Relaxed structures: Bi3Se4

Sheets with different numbers of (0001) layers were taken from layered Bi3Se4, stacked as in the bulk. Each sheet stands free in vacuum, and its atoms and in-plane lattice relaxed.

Bi3Se4 (R-3m), relaxed in PBE+D3(BJ) (VASP):
{"group": "R-3m", "cell": {"a": 4.325, "c": 36.757}, "sites": [["Bi", "3a", 0, 0, 0], ["Bi", "6c", 0, 0, 0.4294], ["Se", "6c", 0, 0, 0.1344], ["Se", "6c", 0, 0, 0.2894]]}

Bi3Se4 (R-3m), relaxed in r2SCAN+D4 (VASP):
{"group": "R-3m", "cell": {"a": 4.322, "c": 38.046}, "sites": [["Bi", "3a", 0, 0, 0], ["Bi", "6c", 0, 0, 0.4273], ["Se", "6c", 0, 0, 0.1302], ["Se", "6c", 0, 0, 0.2908]]}

A sheet of Bi3Se4 (R-3m), 1 layer, relaxed in PBE+D3(BJ) (VASP):
7
Lattice="4.287 0 0 -2.1435 3.7127 0 0 0 22.8809" pbc="T T F"
Se 0 0 6.409
Bi 0 2.475 7.829
Se 2.144 1.238 9.799
Bi 0 0 11.44
Se 0 2.475 13.082
Bi 2.144 1.238 15.052
Se 0 0 16.471

A sheet of Bi3Se4 (R-3m), 1 layer, relaxed in r2SCAN+D4 (VASP):
7
Lattice="4.2994 0 0 -2.1497 3.7234 0 0 0 22.8809" pbc="T T F"
Se 0 0 6.432
Bi 0 2.482 7.82
Se 2.15 1.241 9.808
Bi 0 0 11.44
Se 0 2.482 13.073
Bi 2.15 1.241 15.061
Se 0 0 16.449

A sheet of Bi3Se4 (R-3m), 2 layers, relaxed in PBE+D3(BJ) (VASP):
14
Lattice="4.2996 0 0 -2.1498 3.7236 0 0 0 35.125" pbc="T T F"
Se 0 0 6.32
Bi 0 2.482 7.732
Se 2.15 1.241 9.694
Bi 0 0 11.329
Se 0 2.482 12.962
Bi 2.15 1.241 14.912
Se 0 0 16.326
Se 0 2.482 18.799
Bi 2.15 1.241 20.213
Se 0 0 22.163
Bi 0 2.482 23.796
Se 2.15 1.241 25.431
Bi 0 0 27.393
Se 0 2.482 28.805

A sheet of Bi3Se4 (R-3m), 2 layers, relaxed in r2SCAN+D4 (VASP):
14
Lattice="4.3094 0 0 -2.1547 3.7321 0 0 0 35.125" pbc="T T F"
Se 0 0 6.201
Bi 0 2.488 7.583
Se 2.155 1.244 9.565
Bi 0 0 11.192
Se 0 2.488 12.816
Bi 2.155 1.244 14.791
Se 0 0 16.172
Se 0 2.488 18.953
Bi 2.155 1.244 20.334
Se 0 0 22.308
Bi 0 2.488 23.933
Se 2.155 1.244 25.56
Bi 0 0 27.542
Se 0 2.488 28.924
